Computed properties of Sr4Cu3AgZn2 (Cm)

This crystal was modelled from Sr2Cu2Zn (Immm) by replacing 25% of the Cu by Ag in an ordered pattern.

How was it computed?
We optimised the atoms and lattice with plane-wave PBEsol in our DFT code, keeping the symmetry. For comparison we relaxed it with the machine-learned potential MACE-MPA-0, r2SCAN (our DFT code) and BEEF-vdW (VASP).

Computing times, on virtual CPUs of a shared AMD EPYC server
Method | k-points | One run
PBEsol (our DFT code) | 5×5×4 | 71 s on 1 CPU
BEEF-vdW (VASP) | 5×5×4 | not given
r2SCAN (our DFT code) | 5×5×4 | 75 s on 1 CPU
MACE-MPA-0 | n/a | under 1 s on 1 CPU
One run is the wall time to compute the 10-atom cell from scratch, at fixed geometry with those k-points, plus any analysis of its bands, orbitals and charges, which differs between methods.

BEEF-vdW is a GGA with nonlocal correlation for dispersion forces, fitted with surface chemistry in mind. The density of states is a broadened average over interpolated bands, and can be 20% or more from the value at the Fermi level itself.

What does the calculation predict?
Property | PBEsol | MACE-MPA-0 | r2SCAN | BEEF-vdW
Formation energy (eV/atom) | −0.120 | −0.156 | −0.136 | −0.191
Volume per atom (Å³) | 24.17 | 25.89 | 25.19 | 26.48
Bulk modulus (GPa) | 38 | 30 | 38 | n/a
Density of states within 0.4 eV of E_F (states/eV per atom) | 0.55 | n/a | 0.51 | 0.55
Shear modulus (GPa) | 18 | 16 | 16 | n/a
Debye temperature from elasticity (K) | 209 | 201 | 202 | n/a

It has no band gap in PBEsol.

What is known of its stability?
At 0 K, PBEsol finds no imaginary vibration at the zone centre.

Where are the atoms?
The crystal is monoclinic, Cm (No. 8), with a = 7.329 Å, b = 9.455 Å, c = 7.294 Å, β = 107.0°. Its sites are Ag 2a (0.140, 0, 0.866); Cu 2a (0.589, 0, 0.407), 2a (0.373, 0, 0.624), 2a (0.905, 0, 0.096); Zn 2a (0.743, 0, 0.751), 2a (0.247, 0, 0.258); Sr 4b (0.022, 0.310, 0.009), 4b (0.479, 0.309, 0.490).